Trigonal In3Ga3As4Bi2 from first principles

This crystal was derived from In3Ga3As4Sb2 (P3m1; itself made from GaAs by substitution) by replacing Sb by Bi.

Our DFT code relaxed the cell in r2SCAN, with our DFT code's soft PAW datasets, plane waves to 500 eV, Gaussian smearing of 0.1 eV. A copy was also relaxed with PBEsol (our DFT code) and the machine-learned potential PET-MAD-S 1.6.

Computing times, on virtual CPUs of a shared AMD EPYC server
Method | k-points | One run
r2SCAN (our DFT code) | 8×8×2 | 98 s on 1 CPU
PBEsol (our DFT code) | 8×8×2 | 75 s on 1 CPU
TASK (VASP) | 8×8×2 | not given
HSE06 (VASP) | 8×8×2 | not given
PET-MAD-S 1.6 | n/a | under 1 s on 1 CPU
One run is the wall time to compute the 12-atom cell from scratch, at fixed geometry with those k-points, plus any analysis of its bands, orbitals and charges, which differs between methods. HSE06 (VASP) takes its exact exchange from every second k-point along each axis.

The density of states is a broadened average over interpolated bands, and can be 20% or more from the value at the Fermi level itself.

data_In3Ga3As4Bi2
_symmetry_space_group_name_H-M 'P3m1'
_symmetry_Int_Tables_number 156
_cell_length_a 4.313
_cell_length_b 4.313
_cell_length_c 21.349
_cell_angle_alpha 90
_cell_angle_beta 90
_cell_angle_gamma 120
loop_
_atom_site_label
_atom_site_fract_x
_atom_site_fract_y
_atom_site_fract_z
Ga1 0 0 0.0006
Ga2 0.3333 0.6667 0.6769
Ga3 0.6667 0.3333 0.8256
As1 0 0 0.1156
As2 0.3333 0.6667 0.2814
As3 0 0 0.6437
As4 0.3333 0.6667 0.7926
In1 0.3333 0.6667 0.157
In2 0.6667 0.3333 0.323
In3 0 0 0.5205
Bi1 0.6667 0.3333 0.4591
Bi2 0.6667 0.3333 0.9541

Formation energy (eV/atom): r2SCAN gives −0.222, PBEsol gives −0.084, PET-MAD-S 1.6 gives −0.227
Volume per atom (Å³): r2SCAN gives 28.66, PBEsol gives 28.37, PET-MAD-S 1.6 gives 28.61
Bulk modulus (GPa): PBEsol gives 50, PET-MAD-S 1.6 gives 50
Density of states within 0.4 eV of E_F (states/eV per atom): r2SCAN gives 0.09, PBEsol gives 0.13
Shear modulus (GPa): PBEsol gives 22, PET-MAD-S 1.6 gives 25

It has no band gap in r2SCAN.

At 0 K, r2SCAN finds a vibration that is very soft or unstable.